Co2Al3 (I4/mmm)

The starting structure is a calculated one from the Alexandria database (agm002133845).

How was it computed?
We optimised the atoms and lattice with plane-wave PBEsol in our DFT code, keeping the symmetry. We then ran the hybrid HSE06 (our DFT code) on the result. For comparison we relaxed it with the machine-learned potential PET-OMat-S and r2SCAN (our DFT code).

Computing times, on virtual CPUs of a shared AMD EPYC server
Method | k-points | One run
PBEsol (our DFT code) | 13×13×13 | 44 s on 1 CPU
r2SCAN (our DFT code) | 13×13×13 | 52 s on 1 CPU
v2-sregTM (VASP) | 13×13×13 | not given
HISS (our DFT code) | 12×12×12 | 68 s on 16 CPUs
HSE06 (our DFT code) | 12×12×12 | 44 s on 16 CPUs
PET-OMat-S | n/a | under 1 s on 1 CPU
PBEsol+DMFT (w2dynamics) | 12×12×12 | not given
One run is the wall time to compute the 5-atom cell from scratch, at fixed geometry with those k-points, plus any analysis of its bands, orbitals and charges, which differs between methods. DMFT's k-points and times are for primitive cells, which can have fewer atoms, and one run covers its bands and all the iterations of its loop.

HSE06 tends to make a metal's bands too wide and its moments too large, so a GGA is often nearer to measurement. The density of states is a broadened average over interpolated bands, and can be 20% or more from the value at the Fermi level itself. Bulk Co2Al3 was computed with parallel spins. At its relaxed geometry under PBEsol, the lower of two antiparallel starts ends within 15 meV per magnetic atom, so the true order is left open.

What does the calculation predict?
Property | PBEsol | HSE06 | PET-OMat-S | r2SCAN
Formation energy (eV/atom) | −0.494 | n/a | −0.487 | −0.474
Spin moment per atom (μB) | 0.20 | 0.25 | n/a | 0.23
Volume per atom (Å³) | 12.10 | n/a | 12.43 | 12.18
Bulk modulus (GPa) | 161 | n/a | 145 | 161
Density of states at E_F (states/eV per atom) | 0.41 | 0.21 | n/a | 0.27
Shear modulus (GPa) | 88 | n/a | 68 | 91

It has no band gap in PBEsol, and the states at the Fermi level are mainly Co d. It has none in HISS or HSE06 either. The force field EAM has no result, as it relaxes the parent to another structure. Dynamical mean-field theory (PBEsol+DMFT in w2dynamics; U = 7.3 eV and J = 0.88 eV on Co d) describes the paramagnet at 600 K. Such results depend on U and J. The paramagnet is a Fermi liquid. It has a mass enhancement of 1.6 and no large unscreened d moment.

What is known of its stability?
At 0 K, PBEsol finds no imaginary vibration at the zone centre.

Where are the atoms?
The crystal is tetragonal (I4/mmm). Its primitive cell in fractional coordinates:
a, b, c = 2.933, 2.933, 7.334 Å; α, β, γ = 101.54°, 101.54°, 90°
Al 0 0 0
Al 0.8109 0.8109 0.6219
Al 0.1891 0.1891 0.3781
Co 0.6014 0.6014 0.2028
Co 0.3986 0.3986 0.7972